Relaxed structures: Ti3Fe4Ga

Biaxial strain was applied to Ti3Fe4Ga in the (001) plane. Positive strain is tensile. The atoms and the rest of the lattice relaxed, so that the only stress is the imposed one.

Ti3Fe4Ga (P4/mmm), relaxed in r2SCAN (VASP):
{"group": "P4/mmm", "cell": {"a": 2.93, "c": 11.554}, "sites": [["Fe", "2h", 0.5, 0.5, 0.1259], ["Fe", "2h", 0.5, 0.5, 0.3774], ["Ga", "1b", 0, 0, 0.5], ["Ti", "1a", 0, 0, 0], ["Ti", "2g", 0, 0, 0.2568]]}

Ti3Fe4Ga (P4/mmm), relaxed in WC (GPAW):
{"group": "P4/mmm", "cell": {"a": 2.925, "c": 11.506}, "sites": [["Fe", "2h", 0.5, 0.5, 0.1255], ["Fe", "2h", 0.5, 0.5, 0.3759], ["Ga", "1b", 0, 0, 0.5], ["Ti", "1a", 0, 0, 0], ["Ti", "2g", 0, 0, 0.2564]]}

Ti3Fe4Ga (P4/mmm), relaxed in TM (VASP):
{"group": "P4/mmm", "cell": {"a": 2.925, "c": 11.526}, "sites": [["Fe", "2h", 0.5, 0.5, 0.1261], ["Fe", "2h", 0.5, 0.5, 0.3778], ["Ga", "1b", 0, 0, 0.5], ["Ti", "1a", 0, 0, 0], ["Ti", "2g", 0, 0, 0.2567]]}

Ti3Fe4Ga (P4/mmm), relaxed in SCAN (VASP):
{"group": "P4/mmm", "cell": {"a": 2.938, "c": 11.469}, "sites": [["Fe", "2h", 0.5, 0.5, 0.126], ["Fe", "2h", 0.5, 0.5, 0.3754], ["Ga", "1b", 0, 0, 0.5], ["Ti", "1a", 0, 0, 0], ["Ti", "2g", 0, 0, 0.2567]]}

Ti3Fe4Ga (P4/mmm), +1.5% biaxial strain in the (001) plane, relaxed in r2SCAN (VASP):
{"group": "P4/mmm", "cell": {"a": 2.974, "c": 11.458}, "sites": [["Fe", "2h", 0.5, 0.5, 0.1261], ["Fe", "2h", 0.5, 0.5, 0.3781], ["Ga", "1b", 0, 0, 0.5], ["Ti", "1a", 0, 0, 0], ["Ti", "2g", 0, 0, 0.2571]]}

Ti3Fe4Ga (P4/mmm), +1.5% biaxial strain in the (001) plane, relaxed in PBEsol (VASP):
{"group": "P4/mmm", "cell": {"a": 2.954, "c": 11.361}, "sites": [["Fe", "2h", 0.5, 0.5, 0.1259], ["Fe", "2h", 0.5, 0.5, 0.3773], ["Ga", "1b", 0, 0, 0.5], ["Ti", "1a", 0, 0, 0], ["Ti", "2g", 0, 0, 0.257]]}

Ti3Fe4Ga (P4/mmm), +1.5% biaxial strain in the (001) plane, relaxed in TM (VASP):
{"group": "P4/mmm", "cell": {"a": 2.969, "c": 11.429}, "sites": [["Fe", "2h", 0.5, 0.5, 0.1263], ["Fe", "2h", 0.5, 0.5, 0.3785], ["Ga", "1b", 0, 0, 0.5], ["Ti", "1a", 0, 0, 0], ["Ti", "2g", 0, 0, 0.257]]}

Ti3Fe4Ga (P4/mmm), +3% biaxial strain in the (001) plane, relaxed in r2SCAN (VASP):
{"group": "P4/mmm", "cell": {"a": 3.018, "c": 11.371}, "sites": [["Fe", "2h", 0.5, 0.5, 0.1263], ["Fe", "2h", 0.5, 0.5, 0.3789], ["Ga", "1b", 0, 0, 0.5], ["Ti", "1a", 0, 0, 0], ["Ti", "2g", 0, 0, 0.2574]]}

Ti3Fe4Ga (P4/mmm), +3% biaxial strain in the (001) plane, relaxed in PBEsol (VASP):
{"group": "P4/mmm", "cell": {"a": 2.998, "c": 11.267}, "sites": [["Fe", "2h", 0.5, 0.5, 0.1261], ["Fe", "2h", 0.5, 0.5, 0.3779], ["Ga", "1b", 0, 0, 0.5], ["Ti", "1a", 0, 0, 0], ["Ti", "2g", 0, 0, 0.2573]]}

Ti3Fe4Ga (P4/mmm), +3% biaxial strain in the (001) plane, relaxed in TM (VASP):
{"group": "P4/mmm", "cell": {"a": 3.013, "c": 11.327}, "sites": [["Fe", "2h", 0.5, 0.5, 0.1264], ["Fe", "2h", 0.5, 0.5, 0.3793], ["Ga", "1b", 0, 0, 0.5], ["Ti", "1a", 0, 0, 0], ["Ti", "2g", 0, 0, 0.2573]]}

Ti3Fe4Ga (P4/mmm), +4.5% biaxial strain in the (001) plane, relaxed in r2SCAN (VASP):
{"group": "P4/mmm", "cell": {"a": 3.062, "c": 11.294}, "sites": [["Fe", "2h", 0.5, 0.5, 0.1265], ["Fe", "2h", 0.5, 0.5, 0.3797], ["Ga", "1b", 0, 0, 0.5], ["Ti", "1a", 0, 0, 0], ["Ti", "2g", 0, 0, 0.2576]]}

Ti3Fe4Ga (P4/mmm), +4.5% biaxial strain in the (001) plane, relaxed in PBEsol (VASP):
{"group": "P4/mmm", "cell": {"a": 3.041, "c": 11.181}, "sites": [["Fe", "2h", 0.5, 0.5, 0.1262], ["Fe", "2h", 0.5, 0.5, 0.3785], ["Ga", "1b", 0, 0, 0.5], ["Ti", "1a", 0, 0, 0], ["Ti", "2g", 0, 0, 0.2576]]}

Ti3Fe4Ga (P4/mmm), +4.5% biaxial strain in the (001) plane, relaxed in WC (GPAW):
{"group": "P4/mmm", "cell": {"a": 3.056, "c": 11.214}, "sites": [["Fe", "2h", 0.5, 0.5, 0.1261], ["Fe", "2h", 0.5, 0.5, 0.3779], ["Ga", "1b", 0, 0, 0.5], ["Ti", "1a", 0, 0, 0], ["Ti", "2g", 0, 0, 0.2574]]}

Ti3Fe4Ga (P4/mmm), +4.5% biaxial strain in the (001) plane, relaxed in TM (VASP):
{"group": "P4/mmm", "cell": {"a": 3.057, "c": 11.259}, "sites": [["Fe", "2h", 0.5, 0.5, 0.1265], ["Fe", "2h", 0.5, 0.5, 0.3797], ["Ga", "1b", 0, 0, 0.5], ["Ti", "1a", 0, 0, 0], ["Ti", "2g", 0, 0, 0.2576]]}

Ti3Fe4Ga (P4/mmm), +4.5% biaxial strain in the (001) plane, relaxed in SCAN (VASP):
{"group": "P4/mmm", "cell": {"a": 3.07, "c": 11.242}, "sites": [["Fe", "2h", 0.5, 0.5, 0.1284], ["Fe", "2h", 0.5, 0.5, 0.3817], ["Ga", "1b", 0, 0, 0.5], ["Ti", "1a", 0, 0, 0], ["Ti", "2g", 0, 0, 0.259]]}

Ti3Fe4Ga (P4/mmm), +4.5% biaxial strain in the (001) plane, other dimensions held, relaxed in r2SCAN (VASP):
{"group": "P4/mmm", "cell": {"a": 3.062, "c": 11.554}, "sites": [["Fe", "2h", 0.5, 0.5, 0.1262], ["Fe", "2h", 0.5, 0.5, 0.3785], ["Ga", "1b", 0, 0, 0.5], ["Ti", "1a", 0, 0, 0], ["Ti", "2g", 0, 0, 0.2573]]}

Ti3Fe4Ga (P4/mmm), +4.5% biaxial strain in the (001) plane, other dimensions held, relaxed in PBEsol (VASP):
{"group": "P4/mmm", "cell": {"a": 3.041, "c": 11.46}, "sites": [["Fe", "2h", 0.5, 0.5, 0.1259], ["Fe", "2h", 0.5, 0.5, 0.3775], ["Ga", "1b", 0, 0, 0.5], ["Ti", "1a", 0, 0, 0], ["Ti", "2g", 0, 0, 0.2573]]}

Ti3Fe4Ga (P4/mmm), +4.5% biaxial strain in the (001) plane, other dimensions held, relaxed in TM (VASP):
{"group": "P4/mmm", "cell": {"a": 3.057, "c": 11.526}, "sites": [["Fe", "2h", 0.5, 0.5, 0.1264], ["Fe", "2h", 0.5, 0.5, 0.3791], ["Ga", "1b", 0, 0, 0.5], ["Ti", "1a", 0, 0, 0], ["Ti", "2g", 0, 0, 0.2574]]}
